Relaxed structures: RuIrO4

Biaxial strain was applied to RuIrO4 in the (001) plane. Positive strain is tensile. Indices refer to the conventional cell of the ordered crystal (Pmn21). On the tetragonal axes of the simpler crystal in which Ru and Ir aren't told apart, (001) is of the type {100}. The atoms and the rest of the lattice relaxed, so that the only stress is the imposed one.

RuIrO4 (Pmn21), relaxed in PBEsol (VASP):
{"group": "Pmn2_1", "cell": {"a": 3.133, "b": 8.949, "c": 4.474}, "sites": [["Ir", "2a", 0, 0.1271, 0.998], ["O", "2a", 0, 0.2808, 0.6916], ["O", "2a", 0, 0.4724, 0.3083], ["O", "2a", 0, 0.7764, 0.6923], ["O", "2a", 0, 0.9707, 0.3072], ["Ru", "2a", 0, 0.6227, 0.0025]]}

RuIrO4 (Pmn21), relaxed in MS1 (VASP):
{"group": "Pmn2_1", "cell": {"a": 3.146, "b": 9.002, "c": 4.5}, "sites": [["Ir", "2a", 0, 0.1262, 0.9981], ["O", "2a", 0, 0.2789, 0.6939], ["O", "2a", 0, 0.4725, 0.3065], ["O", "2a", 0, 0.778, 0.6915], ["O", "2a", 0, 0.9711, 0.3075], ["Ru", "2a", 0, 0.6234, 0.0025]]}

RuIrO4 (Pmn21), relaxed in LDA (SIESTA):
{"group": "Pmn2_1", "cell": {"a": 3.116, "b": 8.85, "c": 4.433}, "sites": [["Ir", "2a", 0, 0.1264, 0.9977], ["O", "2a", 0, 0.2795, 0.6918], ["O", "2a", 0, 0.472, 0.3091], ["O", "2a", 0, 0.7777, 0.6909], ["O", "2a", 0, 0.9711, 0.3078], ["Ru", "2a", 0, 0.6235, 0.0027]]}

RuIrO4 (Pmn21), -1.2% biaxial strain in the (001) plane, relaxed in r2SCAN (VASP):
{"group": "Pmn2_1", "cell": {"a": 3.109, "b": 8.884, "c": 4.573}, "sites": [["Ir", "2a", 0, 0.1271, 0.9981], ["O", "2a", 0, 0.278, 0.689], ["O", "2a", 0, 0.4753, 0.3103], ["O", "2a", 0, 0.7735, 0.6901], ["O", "2a", 0, 0.9737, 0.3101], ["Ru", "2a", 0, 0.6227, 0.0024]]}

RuIrO4 (Pmn21), -1.2% biaxial strain in the (001) plane, relaxed in PBEsol (VASP):
{"group": "Pmn2_1", "cell": {"a": 3.095, "b": 8.842, "c": 4.554}, "sites": [["Ir", "2a", 0, 0.1272, 0.9979], ["O", "2a", 0, 0.2782, 0.6885], ["O", "2a", 0, 0.4752, 0.3115], ["O", "2a", 0, 0.7736, 0.6898], ["O", "2a", 0, 0.9735, 0.3098], ["Ru", "2a", 0, 0.6226, 0.0026]]}

RuIrO4 (Pmn21), -1.2% biaxial strain in the (001) plane, relaxed in MS1 (VASP):
{"group": "Pmn2_1", "cell": {"a": 3.109, "b": 8.893, "c": 4.576}, "sites": [["Ir", "2a", 0, 0.1262, 0.9981], ["O", "2a", 0, 0.2765, 0.6913], ["O", "2a", 0, 0.4748, 0.309], ["O", "2a", 0, 0.7756, 0.6892], ["O", "2a", 0, 0.9736, 0.3101], ["Ru", "2a", 0, 0.6235, 0.0023]]}

RuIrO4 (Pmn21), -1.2% biaxial strain in the (001) plane, relaxed in LDA (SIESTA):
{"group": "Pmn2_1", "cell": {"a": 3.078, "b": 8.748, "c": 4.513}, "sites": [["Ir", "2a", 0, 0.1265, 0.9976], ["O", "2a", 0, 0.2765, 0.6882], ["O", "2a", 0, 0.4751, 0.3127], ["O", "2a", 0, 0.7745, 0.6876], ["O", "2a", 0, 0.9742, 0.3112], ["Ru", "2a", 0, 0.6233, 0.0026]]}

RuIrO4 (Pmn21), +1.2% biaxial strain in the (001) plane, relaxed in r2SCAN (VASP):
{"group": "Pmn2_1", "cell": {"a": 3.185, "b": 9.1, "c": 4.415}, "sites": [["Ir", "2a", 0, 0.127, 0.9985], ["O", "2a", 0, 0.2828, 0.695], ["O", "2a", 0, 0.4703, 0.3041], ["O", "2a", 0, 0.7785, 0.6952], ["O", "2a", 0, 0.9685, 0.3049], ["Ru", "2a", 0, 0.623, 0.0023]]}

RuIrO4 (Pmn21), +1.2% biaxial strain in the (001) plane, relaxed in PBEsol (VASP):
{"group": "Pmn2_1", "cell": {"a": 3.17, "b": 9.057, "c": 4.393}, "sites": [["Ir", "2a", 0, 0.127, 0.9982], ["O", "2a", 0, 0.283, 0.6942], ["O", "2a", 0, 0.4701, 0.3055], ["O", "2a", 0, 0.7787, 0.6945], ["O", "2a", 0, 0.9684, 0.3051], ["Ru", "2a", 0, 0.6229, 0.0025]]}

RuIrO4 (Pmn21), +1.2% biaxial strain in the (001) plane, relaxed in MS1 (VASP):
{"group": "Pmn2_1", "cell": {"a": 3.184, "b": 9.109, "c": 4.424}, "sites": [["Ir", "2a", 0, 0.1261, 0.9984], ["O", "2a", 0, 0.2808, 0.6965], ["O", "2a", 0, 0.4704, 0.3037], ["O", "2a", 0, 0.7801, 0.6937], ["O", "2a", 0, 0.9689, 0.3055], ["Ru", "2a", 0, 0.6237, 0.0023]]}

RuIrO4 (Pmn21), +1.2% biaxial strain in the (001) plane, relaxed in LDA (SIESTA):
{"group": "Pmn2_1", "cell": {"a": 3.153, "b": 8.961, "c": 4.348}, "sites": [["Ir", "2a", 0, 0.1263, 0.9979], ["O", "2a", 0, 0.2822, 0.6955], ["O", "2a", 0, 0.4691, 0.305], ["O", "2a", 0, 0.7805, 0.6943], ["O", "2a", 0, 0.9683, 0.3046], ["Ru", "2a", 0, 0.6236, 0.0026]]}

RuIrO4 (Pmn21), +2.4% biaxial strain in the (001) plane, relaxed in r2SCAN (VASP):
{"group": "Pmn2_1", "cell": {"a": 3.223, "b": 9.207, "c": 4.336}, "sites": [["Ir", "2a", 0, 0.1269, 0.9987], ["O", "2a", 0, 0.2847, 0.6976], ["O", "2a", 0, 0.4684, 0.3013], ["O", "2a", 0, 0.7803, 0.6973], ["O", "2a", 0, 0.9666, 0.3029], ["Ru", "2a", 0, 0.6231, 0.0022]]}

RuIrO4 (Pmn21), +2.4% biaxial strain in the (001) plane, relaxed in PBEsol (VASP):
{"group": "Pmn2_1", "cell": {"a": 3.208, "b": 9.164, "c": 4.312}, "sites": [["Ir", "2a", 0, 0.1269, 0.9984], ["O", "2a", 0, 0.2849, 0.6971], ["O", "2a", 0, 0.4679, 0.3024], ["O", "2a", 0, 0.7807, 0.6969], ["O", "2a", 0, 0.9664, 0.3028], ["Ru", "2a", 0, 0.623, 0.0024]]}

RuIrO4 (Pmn21), +2.4% biaxial strain in the (001) plane, relaxed in MS1 (VASP):
{"group": "Pmn2_1", "cell": {"a": 3.222, "b": 9.217, "c": 4.35}, "sites": [["Ir", "2a", 0, 0.126, 0.9987], ["O", "2a", 0, 0.2824, 0.6986], ["O", "2a", 0, 0.4688, 0.3011], ["O", "2a", 0, 0.7818, 0.6955], ["O", "2a", 0, 0.9673, 0.3042], ["Ru", "2a", 0, 0.6238, 0.0019]]}

RuIrO4 (Pmn21), +2.4% biaxial strain in the (001) plane, relaxed in LDA (SIESTA):
{"group": "Pmn2_1", "cell": {"a": 3.19, "b": 9.067, "c": 4.264}, "sites": [["Ir", "2a", 0, 0.1262, 0.998], ["O", "2a", 0, 0.2844, 0.6989], ["O", "2a", 0, 0.4667, 0.3014], ["O", "2a", 0, 0.7828, 0.6973], ["O", "2a", 0, 0.9661, 0.3017], ["Ru", "2a", 0, 0.6238, 0.0026]]}

RuIrO4 (Pmn21), +2.4% biaxial strain in the (001) plane, other dimensions held, relaxed in r2SCAN (VASP):
{"group": "Pmn2_1", "cell": {"a": 3.223, "b": 9.207, "c": 4.494}, "sites": [["Ir", "2a", 0, 0.1269, 0.9982], ["O", "2a", 0, 0.2819, 0.6939], ["O", "2a", 0, 0.4711, 0.3056], ["O", "2a", 0, 0.7782, 0.6933], ["O", "2a", 0, 0.9691, 0.3063], ["Ru", "2a", 0, 0.623, 0.0026]]}

RuIrO4 (Pmn21), +2.4% biaxial strain in the (001) plane, other dimensions held, relaxed in PBEsol (VASP):
{"group": "Pmn2_1", "cell": {"a": 3.208, "b": 9.164, "c": 4.474}, "sites": [["Ir", "2a", 0, 0.1269, 0.9978], ["O", "2a", 0, 0.2822, 0.6933], ["O", "2a", 0, 0.4708, 0.307], ["O", "2a", 0, 0.7784, 0.6928], ["O", "2a", 0, 0.9689, 0.3062], ["Ru", "2a", 0, 0.6229, 0.0029]]}

RuIrO4 (Pmn21), +2.4% biaxial strain in the (001) plane, other dimensions held, relaxed in MS1 (VASP):
{"group": "Pmn2_1", "cell": {"a": 3.222, "b": 9.217, "c": 4.501}, "sites": [["Ir", "2a", 0, 0.126, 0.9978], ["O", "2a", 0, 0.2799, 0.6958], ["O", "2a", 0, 0.4712, 0.3053], ["O", "2a", 0, 0.78, 0.6918], ["O", "2a", 0, 0.9694, 0.3064], ["Ru", "2a", 0, 0.6237, 0.0029]]}

RuIrO4 (Pmn21), +2.4% biaxial strain in the (001) plane, other dimensions held, relaxed in LDA (SIESTA):
{"group": "Pmn2_1", "cell": {"a": 3.19, "b": 9.067, "c": 4.431}, "sites": [["Ir", "2a", 0, 0.1262, 0.9974], ["O", "2a", 0, 0.2811, 0.694], ["O", "2a", 0, 0.4702, 0.3075], ["O", "2a", 0, 0.7799, 0.692], ["O", "2a", 0, 0.9691, 0.306], ["Ru", "2a", 0, 0.6236, 0.0031]]}
